Computed properties of Zr2NbVN4 (Pmm2)

This crystal was modelled from Zr2NbMoN4 (Pmm2; itself made from NbN by substitution) by replacing Mo by V.

How was it computed?
Our DFT code relaxed the cell in r2SCAN, with our DFT code's soft PAW datasets, plane waves to 500 eV, Gaussian smearing of 0.1 eV. A copy was also relaxed with the hybrid HSE06 (our DFT code).

Computing times, on virtual CPUs of a shared AMD EPYC server
Method | k-points | One run
r2SCAN (our DFT code) | 13×7×8 | 80 s on 1 CPU
r2SCAN+rVV10 (VASP) | 13×7×8 | not given
HSE06 (our DFT code) | 11×6×7 | 1.7 min on 4 CPUs
PBEsol+DMFT (w2dynamics) | 12×6×6 | not given
One run is the wall time to compute the 8-atom cell from scratch, at fixed geometry with those k-points, plus any analysis of its bands, orbitals and charges, which differs between methods. DMFT's k-points and times are for primitive cells, which can have fewer atoms, and one run covers its bands and all the iterations of its loop.

The resistivity is only the part that phonons cause in a perfect, ordered crystal, by the Boltzmann equation with harmonic phonons and no thermal expansion. In tests, half of 74 compounds measured 1.1 to 2 times r2SCAN's value, or 1.2 to 2.1 times PBEsol's, in part from their defects. A quarter measured more, carbides often several times as much, and a few about a third less than was computed. With a mean free path under about 3 nm a real metal's resistivity begins to saturate. That is left out, and may be why PBEsol puts titanium's and vanadium's about 25% high. Vanadium's is 60% high in r2SCAN, which makes its coupling too strong. The mean over directions is the inverse of the mean conductivity, and is near a polycrystal's value. HSE06 tends to make a metal's bands too wide and its moments too large, so a GGA is often nearer to measurement.

Where are the atoms?
The crystal is orthorhombic (Pmm2). Its primitive cell in POSCAR format:
Zr2NbVN4
1.0
3.0435 0 0
0 5.4473 0
0 0 5.2639
N Zr Nb V
4 2 1 1
Direct
0 0.2532 0.9974
0 0.7468 0.9974
0.5 0.2549 0.504
0.5 0.7451 0.504
0.5 0.5 0.1678
0.5 0 0.8322
0 0 0.3365
0 0.5 0.6608

What does the calculation predict?
Property | r2SCAN | HSE06
Formation energy (eV/atom) | −1.467 | −1.389
Volume per atom (Å³) | 10.91 | 10.75
Resistivity from phonons at 300 K (mean over directions), in μΩ cm | 52.7 | n/a

It has no band gap in r2SCAN, and the states at the Fermi level are mainly V d, Nb d and Zr d. It has none in HSE06 either. PBEsol in our DFT code disagrees on the resistivity from phonons at 300 K (mean over directions), giving 38.8 μΩ cm. Dynamical mean-field theory (PBEsol+DMFT in w2dynamics; U = 3.1 eV and J = 0.48 eV on Nb d; U = 5.8 eV and J = 0.64 eV on V d; a static U of 6 eV on N p) describes the paramagnet at 600 K. Such results depend on U and J, and some true Mott insulators stay metals. The paramagnet is a Fermi liquid. It has a mass enhancement of 1.5 and no large unscreened d moment.

What is known of its stability?
At 0 K, r2SCAN finds no imaginary vibration in a supercell of 128 atoms.